Relaxed structures: Sr2TiO4

In Sr2TiO4, one Sr atom in 10 was replaced by Mg or Gd. All runs used one cell of 35 atoms, in which the atoms and the lattice relaxed.

Sr2TiO4 (I4/mmm), relaxed in r2SCANh:
{"group": "I4/mmm", "cell": {"a": 3.879, "c": 12.559}, "sites": [["O", "4c", 0, 0.5, 0], ["O", "4e", 0, 0, 0.1576], ["Sr", "4e", 0, 0, 0.3546], ["Ti", "2a", 0, 0, 0]]}

Mg substituting for Sr in Sr2TiO4 (I4/mmm), 1 in 10, relaxed in PBEsol:
{"group": "I4", "cell": {"a": 8.657, "c": 12.373}, "sites": [["Mg", "2a", 0, 0, 0.6262], ["O", "2a", 0, 0, 0.1622], ["O", "2a", 0, 0, 0.788], ["O", "4b", 0, 0.5, 0.4897], ["O", "8c", 0.0943, 0.1932, 0.5174], ["O", "8c", 0.1024, 0.193, 0.9941], ["O", "8c", 0.1057, 0.7147, 0.3451], ["O", "8c", 0.1104, 0.67, 0.6582], ["Sr", "2a", 0, 0, 0.3608], ["Sr", "8c", 0.0973, 0.7104, 0.8507], ["Sr", "8c", 0.1046, 0.696, 0.1484], ["Ti", "2a", 0, 0, 0.0162], ["Ti", "8c", 0.0993, 0.6985, 0.503]]}

Mg substituting for Sr in Sr2TiO4 (I4/mmm), 1 in 10, relaxed in r2SCAN:
{"group": "I4", "cell": {"a": 8.693, "c": 12.467}, "sites": [["Mg", "2a", 0, 0, 0.6242], ["O", "2a", 0, 0, 0.1619], ["O", "2a", 0, 0, 0.7843], ["O", "4b", 0, 0.5, 0.4903], ["O", "8c", 0.0939, 0.1928, 0.5178], ["O", "8c", 0.1025, 0.1925, 0.9941], ["O", "8c", 0.1049, 0.714, 0.346], ["O", "8c", 0.1109, 0.6699, 0.6574], ["Sr", "2a", 0, 0, 0.3609], ["Sr", "8c", 0.0967, 0.7103, 0.8503], ["Sr", "8c", 0.1054, 0.6959, 0.1488], ["Ti", "2a", 0, 0, 0.017], ["Ti", "8c", 0.0994, 0.6983, 0.5034]]}

Mg substituting for Sr in Sr2TiO4 (I4/mmm), 1 in 10, relaxed in r2SCANh:
{"group": "I4", "cell": {"a": 8.67, "c": 12.442}, "sites": [["Mg", "2a", 0, 0, 0.6243], ["O", "2a", 0, 0, 0.1614], ["O", "2a", 0, 0, 0.7846], ["O", "4b", 0, 0.5, 0.4906], ["O", "8c", 0.094, 0.1929, 0.5176], ["O", "8c", 0.1024, 0.1925, 0.9941], ["O", "8c", 0.1046, 0.7138, 0.3463], ["O", "8c", 0.1108, 0.6703, 0.6571], ["Sr", "2a", 0, 0, 0.3608], ["Sr", "8c", 0.0967, 0.7102, 0.8503], ["Sr", "8c", 0.1054, 0.6958, 0.1489], ["Ti", "2a", 0, 0, 0.0169], ["Ti", "8c", 0.0994, 0.6983, 0.5034]]}

Mg substituting for Sr in Sr2TiO4 (I4/mmm), 1 in 10, relaxed in HSE06:
{"group": "I4", "cell": {"a": 8.678, "c": 12.434}, "sites": [["Mg", "2a", 0, 0, 0.6237], ["O", "2a", 0, 0, 0.1615], ["O", "2a", 0, 0, 0.7837], ["O", "4b", 0, 0.5, 0.49], ["O", "8c", 0.0938, 0.193, 0.518], ["O", "8c", 0.1024, 0.1921, 0.9941], ["O", "8c", 0.1056, 0.7144, 0.3467], ["O", "8c", 0.1108, 0.6696, 0.6568], ["Sr", "2a", 0, 0, 0.361], ["Sr", "8c", 0.0966, 0.7113, 0.85], ["Sr", "8c", 0.1054, 0.6953, 0.1491], ["Ti", "2a", 0, 0, 0.0177], ["Ti", "8c", 0.0994, 0.6982, 0.5034]]}

Gd substituting for Sr in Sr2TiO4 (I4/mmm), 1 in 10, spin-polarized, relaxed in PBEsol:
{"group": "I4", "cell": {"a": 8.665, "c": 12.398}, "sites": [["Gd", "2a", 0, 0, 0.6439], ["O", "2a", 0, 0, 0.1607], ["O", "2a", 0, 0, 0.8288], ["O", "4b", 0, 0.5, 0.01], ["O", "8c", 0.0931, 0.7277, 0.6605], ["O", "8c", 0.0973, 0.693, 0.3401], ["O", "8c", 0.0993, 0.1972, 0.496], ["O", "8c", 0.0999, 0.2003, 0.0021], ["Sr", "2a", 0, 0, 0.3557], ["Sr", "8c", 0.0969, 0.7051, 0.8558], ["Sr", "8c", 0.1097, 0.6967, 0.1438], ["Ti", "2a", 0, 0, 0.0087], ["Ti", "8c", 0.0987, 0.7004, 0.4972]]}

Gd substituting for Sr in Sr2TiO4 (I4/mmm), 1 in 10, spin-polarized, relaxed in r2SCAN:
{"group": "I4", "cell": {"a": 8.7, "c": 12.505}, "sites": [["Gd", "2a", 0, 0, 0.6436], ["O", "2a", 0, 0, 0.1599], ["O", "2a", 0, 0, 0.8272], ["O", "4b", 0, 0.5, 0.0085], ["O", "8c", 0.0935, 0.7251, 0.66], ["O", "8c", 0.0976, 0.6947, 0.341], ["O", "8c", 0.0989, 0.1968, 0.4972], ["O", "8c", 0.1002, 0.1999, 0.0017], ["Sr", "2a", 0, 0, 0.3554], ["Sr", "8c", 0.0974, 0.7051, 0.8556], ["Sr", "8c", 0.1082, 0.6963, 0.1441], ["Ti", "2a", 0, 0, 0.0093], ["Ti", "8c", 0.0989, 0.7004, 0.4972]]}

Gd substituting for Sr in Sr2TiO4 (I4/mmm), 1 in 10, spin-polarized, relaxed in r2SCANh:
{"group": "I4", "cell": {"a": 8.686, "c": 12.464}, "sites": [["Gd", "2a", 0, 0, 0.6434], ["O", "2a", 0, 0, 0.1597], ["O", "2a", 0, 0, 0.8271], ["O", "4b", 0, 0.5, 0.0087], ["O", "8c", 0.0934, 0.7257, 0.6597], ["O", "8c", 0.0978, 0.6947, 0.3412], ["O", "8c", 0.099, 0.1968, 0.4971], ["O", "8c", 0.0996, 0.1994, 0.0019], ["Sr", "2a", 0, 0, 0.3556], ["Sr", "8c", 0.0973, 0.7054, 0.8559], ["Sr", "8c", 0.1084, 0.6961, 0.1439], ["Ti", "2a", 0, 0, 0.0099], ["Ti", "8c", 0.0983, 0.7007, 0.497]]}

Gd substituting for Sr in Sr2TiO4 (I4/mmm), 1 in 10, spin-polarized, relaxed in HSE06:
{"group": "I4", "cell": {"a": 8.692, "c": 12.459}, "sites": [["Gd", "2a", 0, 0, 0.6439], ["O", "2a", 0, 0, 0.16], ["O", "2a", 0, 0, 0.8271], ["O", "4b", 0, 0.5, 0.0093], ["O", "8c", 0.093, 0.7271, 0.6594], ["O", "8c", 0.0982, 0.6935, 0.3414], ["O", "8c", 0.0991, 0.197, 0.4962], ["O", "8c", 0.0995, 0.1994, 0.0024], ["Sr", "2a", 0, 0, 0.3557], ["Sr", "8c", 0.0968, 0.7061, 0.8558], ["Sr", "8c", 0.1097, 0.6955, 0.1439], ["Ti", "2a", 0, 0, 0.0111], ["Ti", "8c", 0.0982, 0.7007, 0.4967]]}
